Relaxed structures: PbHgS2

Hydrostatic pressure was applied to PbHgS2. The atoms and the lattice relaxed at each pressure.

PbHgS2 (R-3m), unstable to distortion according to a learned potential, relaxed in LDA:
{"group": "R-3m", "cell": {"a": 4.0, "c": 19.165}, "sites": [["Hg", "3a", 0, 0, 0], ["Pb", "3b", 0, 0, 0.5], ["S", "6c", 0, 0, 0.2574]]}

PbHgS2 (R-3m), at 2 GPa, relaxed in LDA:
{"group": "R-3m", "cell": {"a": 3.969, "c": 18.993}, "sites": [["Hg", "3a", 0, 0, 0], ["Pb", "3b", 0, 0, 0.5], ["S", "6c", 0, 0, 0.2573]]}

PbHgS2 (R-3m), at 4 GPa, relaxed in LDA:
{"group": "R-3m", "cell": {"a": 3.942, "c": 18.82}, "sites": [["Hg", "3a", 0, 0, 0], ["Pb", "3b", 0, 0, 0.5], ["S", "6c", 0, 0, 0.2572]]}

PbHgS2 (R-3m), at 6 GPa, relaxed in LDA:
{"group": "R-3m", "cell": {"a": 3.92, "c": 18.655}, "sites": [["Hg", "3a", 0, 0, 0], ["Pb", "3b", 0, 0, 0.5], ["S", "6c", 0, 0, 0.2571]]}

PbHgS2 (R-3m), at 8 GPa, relaxed in LDA:
{"group": "R-3m", "cell": {"a": 3.9, "c": 18.498}, "sites": [["Hg", "3a", 0, 0, 0], ["Pb", "3b", 0, 0, 0.5], ["S", "6c", 0, 0, 0.2571]]}
